Relaxed structures: TiIrCuAl5

Biaxial strain was applied to TiIrCuAl5 in the (0001) plane. Positive strain is tensile. Indices refer to the conventional cell of the ordered crystal (P3m1). The atoms and the rest of the lattice relaxed, so that the only stress is the imposed one.

TiIrCuAl5 (P3m1), +1% biaxial strain in the (0001) plane, relaxed in r2SCAN (VASP):
{"group": "P3m1", "cell": {"a": 4.242, "c": 7.946}, "sites": [["Al", "1a", 0, 0, 0.0862], ["Al", "1a", 0, 0, 0.4214], ["Al", "1b", "1/3", "2/3", 0.2907], ["Al", "1b", "1/3", "2/3", 0.7152], ["Al", "1c", "2/3", "1/3", 0.9126], ["Cu", "1a", 0, 0, 0.7732], ["Ir", "1c", "2/3", "1/3", 0.2313], ["Ti", "1c", "2/3", "1/3", 0.5694]]}

TiIrCuAl5 (P3m1), +1% biaxial strain in the (0001) plane, relaxed in PBEsol (VASP):
{"group": "P3m1", "cell": {"a": 4.25, "c": 7.878}, "sites": [["Al", "1a", 0, 0, 0.086], ["Al", "1a", 0, 0, 0.4264], ["Al", "1b", "1/3", "2/3", 0.2884], ["Al", "1b", "1/3", "2/3", 0.7136], ["Al", "1c", "2/3", "1/3", 0.9124], ["Cu", "1a", 0, 0, 0.7693], ["Ir", "1c", "2/3", "1/3", 0.2342], ["Ti", "1c", "2/3", "1/3", 0.5698]]}

TiIrCuAl5 (P3m1), +2% biaxial strain in the (0001) plane, relaxed in r2SCAN (VASP):
{"group": "P3m1", "cell": {"a": 4.284, "c": 7.857}, "sites": [["Al", "1a", 0, 0, 0.0865], ["Al", "1a", 0, 0, 0.4247], ["Al", "1b", "1/3", "2/3", 0.2917], ["Al", "1b", "1/3", "2/3", 0.7119], ["Al", "1c", "2/3", "1/3", 0.9126], ["Cu", "1a", 0, 0, 0.7695], ["Ir", "1c", "2/3", "1/3", 0.2339], ["Ti", "1c", "2/3", "1/3", 0.5693]]}

TiIrCuAl5 (P3m1), +2% biaxial strain in the (0001) plane, relaxed in PBEsol (VASP):
{"group": "P3m1", "cell": {"a": 4.292, "c": 7.806}, "sites": [["Al", "1a", 0, 0, 0.086], ["Al", "1a", 0, 0, 0.4288], ["Al", "1b", "1/3", "2/3", 0.2883], ["Al", "1b", "1/3", "2/3", 0.7115], ["Al", "1c", "2/3", "1/3", 0.9127], ["Cu", "1a", 0, 0, 0.7663], ["Ir", "1c", "2/3", "1/3", 0.2364], ["Ti", "1c", "2/3", "1/3", 0.5699]]}

TiIrCuAl5 (P3m1), +3% biaxial strain in the (0001) plane, relaxed in r2SCAN (VASP):
{"group": "P3m1", "cell": {"a": 4.326, "c": 7.788}, "sites": [["Al", "1a", 0, 0, 0.0865], ["Al", "1a", 0, 0, 0.4272], ["Al", "1b", "1/3", "2/3", 0.2923], ["Al", "1b", "1/3", "2/3", 0.7093], ["Al", "1c", "2/3", "1/3", 0.9128], ["Cu", "1a", 0, 0, 0.7666], ["Ir", "1c", "2/3", "1/3", 0.236], ["Ti", "1c", "2/3", "1/3", 0.5693]]}

TiIrCuAl5 (P3m1), +3% biaxial strain in the (0001) plane, relaxed in PBEsol (VASP):
{"group": "P3m1", "cell": {"a": 4.334, "c": 7.755}, "sites": [["Al", "1a", 0, 0, 0.0859], ["Al", "1a", 0, 0, 0.4303], ["Al", "1b", "1/3", "2/3", 0.288], ["Al", "1b", "1/3", "2/3", 0.7101], ["Al", "1c", "2/3", "1/3", 0.9131], ["Cu", "1a", 0, 0, 0.7642], ["Ir", "1c", "2/3", "1/3", 0.2382], ["Ti", "1c", "2/3", "1/3", 0.5701]]}

TiIrCuAl5 (P3m1), +3% biaxial strain in the (0001) plane, other dimensions held, relaxed in r2SCAN (VASP):
{"group": "P3m1", "cell": {"a": 4.326, "c": 8.032}, "sites": [["Al", "1a", 0, 0, 0.0873], ["Al", "1a", 0, 0, 0.4215], ["Al", "1b", "1/3", "2/3", 0.2882], ["Al", "1b", "1/3", "2/3", 0.7129], ["Al", "1c", "2/3", "1/3", 0.9139], ["Cu", "1a", 0, 0, 0.7731], ["Ir", "1c", "2/3", "1/3", 0.2337], ["Ti", "1c", "2/3", "1/3", 0.5694]]}

TiIrCuAl5 (P3m1), +3% biaxial strain in the (0001) plane, other dimensions held, relaxed in PBEsol (VASP):
{"group": "P3m1", "cell": {"a": 4.334, "c": 7.963}, "sites": [["Al", "1a", 0, 0, 0.0869], ["Al", "1a", 0, 0, 0.4269], ["Al", "1b", "1/3", "2/3", 0.2856], ["Al", "1b", "1/3", "2/3", 0.7116], ["Al", "1c", "2/3", "1/3", 0.9138], ["Cu", "1a", 0, 0, 0.7684], ["Ir", "1c", "2/3", "1/3", 0.2367], ["Ti", "1c", "2/3", "1/3", 0.57]]}
